Relaxed structures: YSc6InN8

In YSc6InN8, every Y atom was replaced by Al or La. Each began in the structure of YSc6InN8, and the atoms and the lattice relaxed within its symmetry.

YSc6InN8 (C2/m), relaxed in rSCAN (VASP):
{"group": "C2/m", "cell": {"a": 10.24, "b": 4.589, "c": 9.118, "beta": 116.45}, "sites": [["In", "2a", 0, 0, 0], ["N", "2b", 0, 0.5, 0], ["N", "2d", 0, 0.5, 0.5], ["N", "4i", 0.0013, 0, 0.248], ["N", "4i", 0.2406, 0.5, 0.8719], ["N", "4i", 0.242, 0.5, 0.369], ["Sc", "4i", 0.0009, 0.5, 0.2471], ["Sc", "4i", 0.2486, 0.5, 0.1219], ["Sc", "4i", 0.2493, 0, 0.3718], ["Y", "2c", 0, 0, 0.5]]}

AlSc6InN8 (C2/m), relaxed in r2SCAN (VASP):
{"group": "C2/m", "cell": {"a": 10.007, "b": 4.496, "c": 8.961, "beta": 116.57}, "sites": [["Al", "2c", 0, 0, 0.5], ["In", "2a", 0, 0, 0], ["N", "2b", 0, 0.5, 0], ["N", "2d", 0, 0.5, 0.5], ["N", "4i", 0.0017, 0, 0.2707], ["N", "4i", 0.2438, 0.5, 0.8722], ["N", "4i", 0.2444, 0, 0.6226], ["Sc", "4i", 0.0017, 0.5, 0.2564], ["Sc", "4i", 0.2475, 0, 0.8711], ["Sc", "4i", 0.2482, 0.5, 0.6218]]}

LaSc6InN8 (C2/m), relaxed in PBEsol (VASP):
{"group": "C2/m", "cell": {"a": 10.339, "b": 4.634, "c": 9.164, "beta": 116.21}, "sites": [["In", "2a", 0, 0, 0], ["La", "2c", 0, 0, 0.5], ["N", "2b", 0, 0.5, 0], ["N", "2d", 0, 0.5, 0.5], ["N", "4i", 0.002, 0, 0.2401], ["N", "4i", 0.2338, 0.5, 0.3614], ["N", "4i", 0.2381, 0.5, 0.8716], ["Sc", "4i", 0.0004, 0.5, 0.2409], ["Sc", "4i", 0.2456, 0, 0.3644], ["Sc", "4i", 0.2463, 0.5, 0.1185]]}

LaSc6InN8 (C2/m), relaxed in rSCAN (VASP):
{"group": "C2/m", "cell": {"a": 10.383, "b": 4.682, "c": 9.208, "beta": 116.23}, "sites": [["In", "2a", 0, 0, 0], ["La", "2c", 0, 0, 0.5], ["N", "2b", 0, 0.5, 0], ["N", "2d", 0, 0.5, 0.5], ["N", "4i", 0.0019, 0, 0.2387], ["N", "4i", 0.2334, 0.5, 0.3613], ["N", "4i", 0.2386, 0.5, 0.8716], ["Sc", "4i", 0.0009, 0.5, 0.2417], ["Sc", "4i", 0.246, 0.5, 0.1181], ["Sc", "4i", 0.2467, 0, 0.3649]]}
